Crystal record: GdGa3O6 (R3)

This crystal was derived from Ga2O3 (R-3c) by replacing 25% of the Ga by In in an ordered pattern, then replacing In by Gd.

How was it computed?
We optimised the atoms and lattice with plane-wave PBE, keeping the symmetry. We then ran r2SCAN on the result. For comparison we relaxed it with the machine-learned potential SevenNet-l3i5.

Computing times, on virtual CPUs of a shared Intel Xeon (Granite Rapids) server
Method | k-points | One run
PBE | 6×6×6 | 2.3 min on 2 CPUs
r2SCAN | 6×6×6 | 5.3 min on 1 CPU
SevenNet-l3i5 | n/a | under 1 s on 1 CPU
One run is the wall time to compute the 10-atom cell from scratch, at fixed geometry with those k-points, plus any analysis of its bands, orbitals and charges, which differs between methods.

PBE: Without U the 4f levels lie too near the Fermi level. r2SCAN: Without U the 4f levels lie too near the Fermi level. Bulk GdGa3O6 was computed with parallel spins. At its relaxed geometry under PBE, the lower of two antiparallel starts ends within 15 meV per magnetic atom, so the true order is left open.

Where are the atoms?
The crystal is trigonal (R3). Its primitive cell in extended XYZ format, in Å:
10
Lattice="2.6373 1.5226 4.6373 -2.6373 1.5226 4.6373 0 -3.0453 4.6373" pbc="T T T"
O 0.882 1.634 5.71
O 0.974 -1.581 5.71
O -1.856 -0.053 5.71
O -0.498 -1.633 8.118
O 1.663 0.385 8.118
O -1.165 1.248 8.118
Gd 0 0 12.171
Ga 0 0 9.044
Ga 0 0 1.966
Ga 0 0 4.894

What does the calculation predict?
Band gap (eV): PBE gives 2.44, r2SCAN gives 3.08
Formation energy (eV/atom): PBE gives −2.148, SevenNet-l3i5 gives −2.176
Spin moment per atom (μB): PBE gives 0.70, r2SCAN gives 0.70
Volume per atom (Å³): PBE gives 11.17, SevenNet-l3i5 gives 11.21

In PBE the valence edge is mainly O p; the conduction edge is mainly Ga s and O s.

What is known of its stability?
At 0 K, SevenNet-l3i5 finds no imaginary vibration in a supercell of 80 atoms.